Relaxed structures: IrCu3

Films of IrCu3 with (100) faces were cut to different thicknesses. Each has the bulk's composition, and bare surfaces. The in-plane lattice was held at the bulk's, and all atoms relaxed.

IrCu3 (P4/nmm), relaxed in PBEsol (VASP):
{"group": "P4/nmm", "origin": 2, "cell": {"a": 2.68, "c": 13.55}, "sites": [["Cu", "2c", 0.25, 0.25, 0.2033], ["Cu", "2c", 0.25, 0.25, 0.4404], ["Cu", "2c", 0.25, 0.25, 0.6778], ["Ir", "2c", 0.25, 0.25, 0.9326]]}

The (100) surface of IrCu3 (P4/nmm), 4.0 Å film, relaxed in r2SCAN (VASP):
12
Lattice="2.695 0 0 0 13.5678 0 0 0 15.68" pbc="T T F"
Ir 1.347 0.914 6.606
Cu 1.347 4.365 6.569
Cu 1.347 7.602 6.58
Cu 1.347 10.819 6.557
Cu 0 2.774 7.84
Cu 0 5.978 7.84
Cu 0 9.218 7.84
Ir 0 12.591 7.84
Ir 1.347 0.914 9.074
Cu 1.347 4.365 9.111
Cu 1.347 7.602 9.1
Cu 1.347 10.819 9.123

The (100) surface of IrCu3 (P4/nmm), 4.0 Å film, relaxed in PBEsol (VASP):
12
Lattice="2.68 0 0 0 13.5494 0 0 0 15.68" pbc="T T F"
Ir 1.34 0.906 6.602
Cu 1.34 4.347 6.578
Cu 1.34 7.602 6.583
Cu 1.34 10.814 6.56
Cu 0 2.748 7.84
Cu 0 5.97 7.84
Cu 0 9.217 7.84
Ir 0 12.581 7.84
Ir 1.34 0.906 9.078
Cu 1.34 4.347 9.102
Cu 1.34 7.602 9.097
Cu 1.34 10.814 9.12

The (100) surface of IrCu3 (P4/nmm), 5.4 Å film, relaxed in r2SCAN (VASP):
16
Lattice="2.695 0 0 0 13.5678 0 0 0 17.0199" pbc="T T F"
Cu 1.347 11.122 6.22
Cu 1.347 6.839 6.559
Cu 1.347 4.176 6.754
Cu 0 8.999 6.871
Ir 1.347 1.522 7.023
Ir 0 12.907 7.523
Cu 0 5.666 8.258
Cu 0 3.125 8.541
Cu 1.347 10.443 8.479
Cu 1.347 7.902 8.762
Ir 1.347 0.66 9.497
Ir 0 12.046 9.997
Cu 1.347 4.569 10.149
Cu 0 9.392 10.266
Cu 0 6.729 10.461
Cu 0 2.446 10.799

The (100) surface of IrCu3 (P4/nmm), 5.4 Å film, relaxed in PBEsol (VASP):
16
Lattice="2.68 0 0 0 13.5494 0 0 0 17.0199" pbc="T T F"
Cu 1.34 11.113 6.22
Cu 1.34 6.827 6.568
Cu 1.34 4.159 6.765
Cu 0 8.993 6.875
Ir 1.34 1.516 7.024
Ir 0 12.893 7.527
Cu 0 5.651 8.265
Cu 0 3.1 8.546
Cu 1.34 10.45 8.474
Cu 1.34 7.898 8.755
Ir 1.34 0.656 9.493
Ir 0 12.033 9.996
Cu 1.34 4.557 10.145
Cu 0 9.39 10.255
Cu 0 6.722 10.452
Cu 0 2.437 10.8

The (100) surface of IrCu3 (P4/nmm), 6.7 Å film, relaxed in r2SCAN (VASP):
20
Lattice="2.695 0 0 0 13.5678 0 0 0 18.3599" pbc="T T F"
Cu 1.347 3.904 6.241
Ir 1.347 1.212 6.616
Cu 1.347 7.646 6.661
Cu 1.347 10.81 6.7
Cu 0 5.723 7.388
Ir 0 12.78 7.672
Cu 0 2.948 7.983
Cu 0 9.166 7.968
Ir 1.347 0.933 9.18
Cu 1.347 4.687 9.18
Cu 1.347 7.251 9.18
Cu 1.347 10.984 9.18
Cu 0 2.948 10.377
Cu 0 9.166 10.392
Ir 0 12.78 10.688
Cu 0 5.723 10.972
Ir 1.347 1.212 11.743
Cu 1.347 7.646 11.699
Cu 1.347 10.81 11.66
Cu 1.347 3.904 12.119

The (100) surface of IrCu3 (P4/nmm), 6.7 Å film, relaxed in PBEsol (VASP):
20
Lattice="2.68 0 0 0 13.5494 0 0 0 18.3599" pbc="T T F"
Cu 1.34 3.876 6.23
Ir 1.34 1.209 6.627
Cu 1.34 7.63 6.677
Cu 1.34 10.806 6.721
Cu 0 5.699 7.378
Ir 0 12.775 7.695
Cu 0 2.95 7.985
Cu 0 9.156 7.976
Ir 1.34 0.959 9.18
Cu 1.34 4.687 9.18
Cu 1.34 7.23 9.18
Cu 1.34 10.974 9.18
Cu 0 2.95 10.374
Cu 0 9.156 10.384
Ir 0 12.775 10.665
Cu 0 5.699 10.982
Cu 1.34 10.806 11.639
Ir 1.34 1.209 11.733
Cu 1.34 7.63 11.683
Cu 1.34 3.876 12.13

The (100) surface of IrCu3 (P4/nmm), 8.0 Å film, relaxed in r2SCAN (VASP):
24
Lattice="2.695 0 0 0 13.5678 0 0 0 19.6999" pbc="T T F"
Cu 1.347 3.817 6.262
Cu 1.347 7.336 6.461
Cu 1.347 10.925 6.629
Ir 1.347 1.298 6.729
Cu 0 5.525 7.501
Cu 0 9.063 7.637
Ir 0 12.828 7.719
Cu 0 3.05 8.183
Cu 1.347 7.215 8.887
Cu 1.347 10.762 9.049
Ir 1.347 0.986 9.264
Cu 1.347 4.693 9.518
Cu 0 8.875 10.182
Ir 0 12.582 10.436
Cu 0 2.805 10.651
Cu 0 6.352 10.813
Cu 1.347 10.518 11.517
Ir 1.347 0.74 11.981
Cu 1.347 4.505 12.063
Cu 1.347 8.043 12.199
Ir 0 12.27 12.971
Cu 0 2.643 13.071
Cu 0 6.232 13.238
Cu 0 9.751 13.438

The (100) surface of IrCu3 (P4/nmm), 8.0 Å film, relaxed in PBEsol (VASP):
24
Lattice="2.68 0 0 0 13.5494 0 0 0 19.6999" pbc="T T F"
Cu 1.34 3.797 6.272
Cu 1.34 7.336 6.472
Cu 1.34 10.91 6.644
Ir 1.34 1.287 6.743
Cu 0 5.514 7.496
Cu 0 9.053 7.658
Ir 0 12.808 7.734
Cu 0 3.035 8.189
Cu 1.34 7.204 8.889
Cu 1.34 10.752 9.054
Ir 1.34 0.985 9.272
Cu 1.34 4.689 9.51
Cu 0 8.861 10.19
Ir 0 12.564 10.428
Cu 0 2.797 10.646
Cu 0 6.345 10.811
Cu 1.34 10.514 11.511
Ir 1.34 0.741 11.966
Cu 1.34 4.497 12.042
Cu 1.34 8.036 12.204
Ir 0 12.262 12.956
Cu 0 2.64 13.056
Cu 0 6.213 13.228
Cu 0 9.752 13.428
